Relaxed structures: Hf3ZrO8

One point defect at a time was put into Hf3ZrO8: O vacancy (next to 1 Hf and 1 Zr); Hf vacancy (site 1 of 2); Zr-on-Hf antisite (site 1 of 2). The perfect cell has 24 atoms. Its lattice was held, and the atoms relaxed.

A neutral O vacancy (next to 1 Hf and 1 Zr) in Hf3ZrO8 (I-42m), 24-atom cell, relaxed in PBEsol (VASP):
23
Lattice="2.5178 2.5178 -5.1422 2.5178 2.5178 5.1422 5.0356 -5.0356 0" pbc="T T T"
Zr 5.041 -0.005 -5.131
Hf 2.521 2.514 -5.102
O 6.305 -1.269 -3.609
O 3.744 1.292 -3.543
Hf 5.05 -2.515 -2.563
Hf 7.551 -0.014 -2.563
O 3.832 -1.176 -1.534
O 6.212 1.204 -1.534
O 1.32 1.271 -1.542
O 3.764 3.715 -1.542
O 6.307 -1.271 -1.025
Zr 2.596 2.44 -0.067
Hf 5.042 -0.006 -0.012
O 6.281 -3.755 1.039
O 3.749 -1.257 1.039
O 8.791 -1.245 1.039
O 6.292 1.287 1.039
O 3.784 1.252 1.463
O 6.207 -1.171 1.604
Hf 2.54 0.006 2.554
Hf 5.03 2.496 2.554
O 6.31 -1.274 4.114
O 3.775 1.261 4.082

A neutral Hf vacancy (site 1 of 2) in Hf3ZrO8 (I-42m), 24-atom cell, relaxed in PBEsol (VASP):
23
Lattice="2.5178 2.5178 -5.1422 2.5178 2.5178 5.1422 5.0356 -5.0356 0" pbc="T T T"
Hf 2.556 2.48 -5.14
O 3.672 1.183 -3.92
O 6.278 -1.288 -3.828
O 6.276 -3.765 -1.325
O 3.795 -1.271 -1.325
O 6.268 -1.276 -1.296
O 8.729 -1.161 -1.192
O 3.701 1.154 -1.223
O 6.378 1.161 -1.192
Zr 2.462 -2.461 0.002
Hf 4.998 0.037 0.002
Zr 2.573 2.461 0.002
O 6.197 -3.692 1.184
O 3.875 -1.343 1.184
O 3.881 1.335 1.222
O 6.311 -1.23 1.314
O 8.799 -1.24 1.32
O 6.308 1.24 1.32
Hf 5.036 -2.518 2.564
Hf 7.553 0 2.569
Hf 5.036 2.518 2.566
O 6.321 -1.242 3.846
O 3.852 1.364 3.919

A neutral Zr-on-Hf antisite (site 1 of 2) in Hf3ZrO8 (I-42m), 24-atom cell, relaxed in PBEsol (VASP):
24
Lattice="2.5178 2.5178 -5.1422 2.5178 2.5178 5.1422 5.0356 -5.0356 0" pbc="T T T"
O 6.295 -1.257 -3.609
O 3.768 1.25 -3.617
Hf 5.036 -2.518 -2.571
Hf 2.518 0 -2.565
O 3.775 -1.259 -1.535
O 8.804 -1.25 -1.524
O 6.303 1.25 -1.524
O 1.26 1.259 -1.535
O 6.278 -1.256 -1.05
O 3.78 1.243 -1.045
Zr 7.551 -2.514 0
Hf 5.039 -0.001 0
Hf 10.068 0.001 0
Zr 7.555 2.514 0
O 6.279 -3.78 1.046
O 3.793 -1.256 1.046
O 8.814 -1.242 1.049
O 6.293 1.242 1.049
O 6.294 -1.26 1.534
O 3.786 1.268 1.525
Hf 5.036 -2.518 2.565
Zr 2.518 0 2.571
O 6.311 -1.261 4.092
O 3.773 1.274 4.097
